Relaxed structures: Hf4GaSnN2

In Hf4GaSnN2, one Hf atom in 16 (site 2 of 2) was replaced by Zr, Nb or Ta. All runs used one cell of 32 atoms, in which the atoms and the lattice relaxed.

Hf4GaSnN2 (P-6m2), relaxed in optPBE-vdW (VASP):
{"group": "P-6m2", "cell": {"a": 3.247, "c": 14.271}, "sites": [["Ga", "1a", 0, 0, 0], ["Hf", "2g", 0, 0, 0.3316], ["Hf", "2h", "1/3", "2/3", 0.1542], ["N", "2i", "2/3", "1/3", 0.2413], ["Sn", "1d", "1/3", "2/3", 0.5]]}

Hf4GaSnN2 (P-6m2), relaxed in HSE06 (our DFT code):
{"group": "P-6m2", "cell": {"a": 3.225, "c": 14.209}, "sites": [["Ga", "1a", 0, 0, 0], ["Hf", "2g", 0, 0, 0.332], ["Hf", "2i", "2/3", "1/3", 0.155], ["N", "2h", "1/3", "2/3", 0.2418], ["Sn", "1f", "2/3", "1/3", 0.5]]}

Zr substituting for Hf (site 2 of 2) in Hf4GaSnN2 (P-6m2), 1 in 16, relaxed in r2SCAN (our DFT code):
{"group": "P3m1", "cell": {"a": 6.46, "c": 14.185}, "sites": [["Ga", "1b", "1/3", "2/3", 0.9998], ["Ga", "3d", 0.3409, 0.1705, 0.9994], ["Hf", "1a", 0, 0, 0.847], ["Hf", "1b", "1/3", "2/3", 0.3329], ["Hf", "1b", "1/3", "2/3", 0.6677], ["Hf", "3d", 0.0003, 0.5001, 0.8451], ["Hf", "3d", 0.0004, 0.5002, 0.1545], ["Hf", "3d", 0.3326, 0.1663, 0.3317], ["Hf", "3d", 0.3329, 0.1664, 0.6681], ["N", "1c", "2/3", "1/3", 0.2415], ["N", "1c", "2/3", "1/3", 0.7584], ["N", "3d", 0.1663, 0.3325, 0.7587], ["N", "3d", 0.1688, 0.3375, 0.2425], ["Sn", "1a", 0, 0, 0.4999], ["Sn", "3d", 0.5003, 0.0006, 0.5001], ["Zr", "1a", 0, 0, 0.1523]]}

Zr substituting for Hf (site 2 of 2) in Hf4GaSnN2 (P-6m2), 1 in 16, relaxed in PBEsol (our DFT code):
{"group": "P3m1", "cell": {"a": 6.419, "c": 14.113}, "sites": [["Ga", "1b", "1/3", "2/3", 0.9998], ["Ga", "3d", 0.3391, 0.1696, 0.9995], ["Hf", "1a", 0, 0, 0.8459], ["Hf", "1b", "1/3", "2/3", 0.3328], ["Hf", "1b", "1/3", "2/3", 0.6678], ["Hf", "3d", 0.0002, 0.5001, 0.8446], ["Hf", "3d", 0.0004, 0.5002, 0.1552], ["Hf", "3d", 0.3327, 0.1664, 0.3317], ["Hf", "3d", 0.333, 0.1665, 0.6681], ["N", "1c", "2/3", "1/3", 0.2421], ["N", "1c", "2/3", "1/3", 0.7578], ["N", "3d", 0.1664, 0.3328, 0.758], ["N", "3d", 0.1685, 0.3369, 0.243], ["Sn", "1a", 0, 0, 0.4999], ["Sn", "3d", 0.5003, 0.0005, 0.5], ["Zr", "1a", 0, 0, 0.1536]]}

Zr substituting for Hf (site 2 of 2) in Hf4GaSnN2 (P-6m2), 1 in 16, relaxed in optPBE-vdW (VASP):
{"group": "P3m1", "cell": {"a": 6.503, "c": 14.273}, "sites": [["Ga", "1b", "1/3", "2/3", 0.9998], ["Ga", "3d", 0.3394, 0.1697, 0.9994], ["Hf", "1a", 0, 0, 0.8464], ["Hf", "1b", "1/3", "2/3", 0.3327], ["Hf", "1b", "1/3", "2/3", 0.6679], ["Hf", "3d", 0.0002, 0.5001, 0.8449], ["Hf", "3d", 0.0004, 0.5002, 0.1548], ["Hf", "3d", 0.3325, 0.1663, 0.3315], ["Hf", "3d", 0.333, 0.1665, 0.6683], ["N", "1c", "2/3", "1/3", 0.2416], ["N", "1c", "2/3", "1/3", 0.7583], ["N", "3d", 0.1664, 0.3327, 0.7584], ["N", "3d", 0.169, 0.3379, 0.2428], ["Sn", "1a", 0, 0, 0.5], ["Sn", "3d", 0.5003, 0.0007, 0.5], ["Zr", "1a", 0, 0, 0.1529]]}

Zr substituting for Hf (site 2 of 2) in Hf4GaSnN2 (P-6m2), 1 in 16, relaxed in HSE06 (our DFT code):
{"group": "P3m1", "cell": {"a": 6.456, "c": 14.211}, "sites": [["Ga", "1b", "1/3", "2/3", 0.9998], ["Ga", "3d", 0.3381, 0.169, 0.9996], ["Hf", "1a", 0, 0, 0.8454], ["Hf", "1b", "1/3", "2/3", 0.3328], ["Hf", "1b", "1/3", "2/3", 0.6676], ["Hf", "3d", 0.0001, 0.5001, 0.8443], ["Hf", "3d", 0.0003, 0.5002, 0.1555], ["Hf", "3d", 0.3326, 0.1663, 0.3319], ["Hf", "3d", 0.333, 0.1665, 0.6679], ["N", "1c", "2/3", "1/3", 0.2421], ["N", "1c", "2/3", "1/3", 0.7578], ["N", "3d", 0.1664, 0.3329, 0.7579], ["N", "3d", 0.1685, 0.337, 0.243], ["Sn", "1a", 0, 0, 0.4999], ["Sn", "3d", 0.5003, 0.0006, 0.5], ["Zr", "1a", 0, 0, 0.1543]]}

Nb substituting for Hf (site 2 of 2) in Hf4GaSnN2 (P-6m2), 1 in 16, relaxed in r2SCAN (our DFT code):
{"group": "P3m1", "cell": {"a": 6.44, "c": 14.162}, "sites": [["Ga", "1b", "1/3", "2/3", 0.9995], ["Ga", "3d", 0.3181, 0.159, 0.0015], ["Hf", "1a", 0, 0, 0.8438], ["Hf", "1b", "1/3", "2/3", 0.3316], ["Hf", "1b", "1/3", "2/3", 0.6679], ["Hf", "3d", 0.0003, 0.5001, 0.1526], ["Hf", "3d", 0.3308, 0.1654, 0.3299], ["Hf", "3d", 0.3338, 0.1669, 0.6683], ["Hf", "3d", 0.5002, 0.0004, 0.8478], ["N", "1c", "2/3", "1/3", 0.2401], ["N", "1c", "2/3", "1/3", 0.7596], ["N", "3d", 0.168, 0.336, 0.7593], ["N", "3d", 0.1702, 0.3404, 0.2416], ["Nb", "1a", 0, 0, 0.1573], ["Sn", "1a", 0, 0, 0.4996], ["Sn", "3d", 0.5006, 0.0012, 0.4993]]}

Nb substituting for Hf (site 2 of 2) in Hf4GaSnN2 (P-6m2), 1 in 16, relaxed in PBEsol (our DFT code):
{"group": "P3m1", "cell": {"a": 6.397, "c": 14.093}, "sites": [["Ga", "1b", "1/3", "2/3", 0.9996], ["Ga", "3d", 0.3191, 0.1595, 0.0015], ["Hf", "1a", 0, 0, 0.8436], ["Hf", "1b", "1/3", "2/3", 0.3313], ["Hf", "1b", "1/3", "2/3", 0.6681], ["Hf", "3d", 0.0002, 0.5001, 0.1532], ["Hf", "3d", 0.3316, 0.1658, 0.3301], ["Hf", "3d", 0.3338, 0.1669, 0.6684], ["Hf", "3d", 0.5002, 0.0004, 0.8471], ["N", "1c", "2/3", "1/3", 0.2407], ["N", "1c", "2/3", "1/3", 0.7589], ["N", "3d", 0.1678, 0.3355, 0.7586], ["N", "3d", 0.1691, 0.3381, 0.2417], ["Nb", "1a", 0, 0, 0.1581], ["Sn", "1a", 0, 0, 0.4996], ["Sn", "3d", 0.5004, 0.0008, 0.4994]]}

Nb substituting for Hf (site 2 of 2) in Hf4GaSnN2 (P-6m2), 1 in 16, relaxed in optPBE-vdW (VASP):
{"group": "P3m1", "cell": {"a": 6.482, "c": 14.249}, "sites": [["Ga", "1b", "1/3", "2/3", 0.9995], ["Ga", "3d", 0.3204, 0.1602, 0.0015], ["Hf", "1a", 0, 0, 0.844], ["Hf", "1b", "1/3", "2/3", 0.3315], ["Hf", "1b", "1/3", "2/3", 0.6682], ["Hf", "3d", 0.0004, 0.5002, 0.1529], ["Hf", "3d", 0.3309, 0.1655, 0.3297], ["Hf", "3d", 0.3337, 0.1668, 0.6685], ["Hf", "3d", 0.5002, 0.0004, 0.8474], ["N", "1c", "2/3", "1/3", 0.2402], ["N", "1c", "2/3", "1/3", 0.7593], ["N", "3d", 0.1678, 0.3356, 0.7592], ["N", "3d", 0.1699, 0.3399, 0.2417], ["Nb", "1a", 0, 0, 0.1573], ["Sn", "1a", 0, 0, 0.4996], ["Sn", "3d", 0.5005, 0.0011, 0.4993]]}

Nb substituting for Hf (site 2 of 2) in Hf4GaSnN2 (P-6m2), 1 in 16, relaxed in HSE06 (our DFT code):
{"group": "P3m1", "cell": {"a": 6.437, "c": 14.181}, "sites": [["Ga", "1b", "1/3", "2/3", 0.9994], ["Ga", "3d", 0.3183, 0.1592, 0.0018], ["Hf", "1a", 0, 0, 0.8429], ["Hf", "1b", "1/3", "2/3", 0.3315], ["Hf", "1b", "1/3", "2/3", 0.6677], ["Hf", "3d", 0.0003, 0.5002, 0.1535], ["Hf", "3d", 0.3307, 0.1653, 0.3299], ["Hf", "3d", 0.3338, 0.1669, 0.6681], ["Hf", "3d", 0.5002, 0.0004, 0.8468], ["N", "1c", "2/3", "1/3", 0.2408], ["N", "1c", "2/3", "1/3", 0.7589], ["N", "3d", 0.168, 0.3359, 0.7587], ["N", "3d", 0.1698, 0.3396, 0.2421], ["Nb", "1a", 0, 0, 0.1586], ["Sn", "1a", 0, 0, 0.4995], ["Sn", "3d", 0.5006, 0.0011, 0.4992]]}

Ta substituting for Hf (site 2 of 2) in Hf4GaSnN2 (P-6m2), 1 in 16, relaxed in r2SCAN (our DFT code) (doubtful):
{"group": "P3m1", "cell": {"a": 6.434, "c": 14.16}, "sites": [["Ga", "1b", "1/3", "2/3", 0.9997], ["Ga", "3d", 0.3154, 0.1577, 0.0017], ["Hf", "1a", 0, 0, 0.8435], ["Hf", "1b", "1/3", "2/3", 0.3304], ["Hf", "1b", "1/3", "2/3", 0.6684], ["Hf", "3d", 0.3319, 0.166, 0.3303], ["Hf", "3d", 0.334, 0.167, 0.6685], ["Hf", "3d", 0.5002, 0.0003, 0.1521], ["Hf", "3d", 0.5003, 0.0005, 0.8484], ["N", "1c", "2/3", "1/3", 0.2401], ["N", "1c", "2/3", "1/3", 0.7599], ["N", "3d", 0.1678, 0.3355, 0.2402], ["N", "3d", 0.1681, 0.3362, 0.7596], ["Sn", "1a", 0, 0, 0.4997], ["Sn", "3d", 0.5002, 0.0003, 0.4994], ["Ta", "1a", 0, 0, 0.1578]]}

Ta substituting for Hf (site 2 of 2) in Hf4GaSnN2 (P-6m2), 1 in 16, relaxed in PBEsol (our DFT code):
{"group": "P3m1", "cell": {"a": 6.394, "c": 14.09}, "sites": [["Ga", "1b", "1/3", "2/3", 0.9997], ["Ga", "3d", 0.3174, 0.1587, 0.0017], ["Hf", "1a", 0, 0, 0.8434], ["Hf", "1b", "1/3", "2/3", 0.3303], ["Hf", "1b", "1/3", "2/3", 0.6685], ["Hf", "3d", 0.3324, 0.1662, 0.3305], ["Hf", "3d", 0.334, 0.167, 0.6685], ["Hf", "3d", 0.5002, 0.0003, 0.1528], ["Hf", "3d", 0.5002, 0.0005, 0.8476], ["N", "1c", "2/3", "1/3", 0.2407], ["N", "1c", "2/3", "1/3", 0.7591], ["N", "3d", 0.1671, 0.3342, 0.2407], ["N", "3d", 0.1678, 0.3356, 0.7588], ["Sn", "1a", 0, 0, 0.4997], ["Sn", "3d", 0.5001, 0.0001, 0.4994], ["Ta", "1a", 0, 0, 0.1582]]}

Ta substituting for Hf (site 2 of 2) in Hf4GaSnN2 (P-6m2), 1 in 16, relaxed in optPBE-vdW (VASP):
{"group": "P3m1", "cell": {"a": 6.478, "c": 14.249}, "sites": [["Ga", "1b", "1/3", "2/3", 0.9997], ["Ga", "3d", 0.3188, 0.1594, 0.0016], ["Hf", "1a", 0, 0, 0.8439], ["Hf", "1b", "1/3", "2/3", 0.3304], ["Hf", "1b", "1/3", "2/3", 0.6686], ["Hf", "3d", 0.3319, 0.166, 0.3302], ["Hf", "3d", 0.3339, 0.167, 0.6687], ["Hf", "3d", 0.5001, 0.0001, 0.1526], ["Hf", "3d", 0.5002, 0.0005, 0.8478], ["N", "1c", "2/3", "1/3", 0.2403], ["N", "1c", "2/3", "1/3", 0.7595], ["N", "3d", 0.1678, 0.3356, 0.2406], ["N", "3d", 0.1678, 0.3357, 0.7594], ["Sn", "1a", 0, 0, 0.4997], ["Sn", "3d", 0.5002, 0.0003, 0.4994], ["Ta", "1a", 0, 0, 0.1572]]}

Ta substituting for Hf (site 2 of 2) in Hf4GaSnN2 (P-6m2), 1 in 16, relaxed in HSE06 (our DFT code):
{"group": "P3m1", "cell": {"a": 6.433, "c": 14.182}, "sites": [["Ga", "1b", "1/3", "2/3", 0.9997], ["Ga", "3d", 0.3173, 0.1586, 0.0019], ["Hf", "1a", 0, 0, 0.8429], ["Hf", "1b", "1/3", "2/3", 0.3304], ["Hf", "1b", "1/3", "2/3", 0.6682], ["Hf", "3d", 0.3318, 0.1659, 0.3304], ["Hf", "3d", 0.334, 0.167, 0.6683], ["Hf", "3d", 0.5001, 0.0002, 0.1532], ["Hf", "3d", 0.5002, 0.0005, 0.8473], ["N", "1c", "2/3", "1/3", 0.2408], ["N", "1c", "2/3", "1/3", 0.7591], ["N", "3d", 0.1675, 0.3349, 0.2409], ["N", "3d", 0.1679, 0.3358, 0.7589], ["Sn", "1a", 0, 0, 0.4997], ["Sn", "3d", 0.5001, 0.0003, 0.4993], ["Ta", "1a", 0, 0, 0.1586]]}
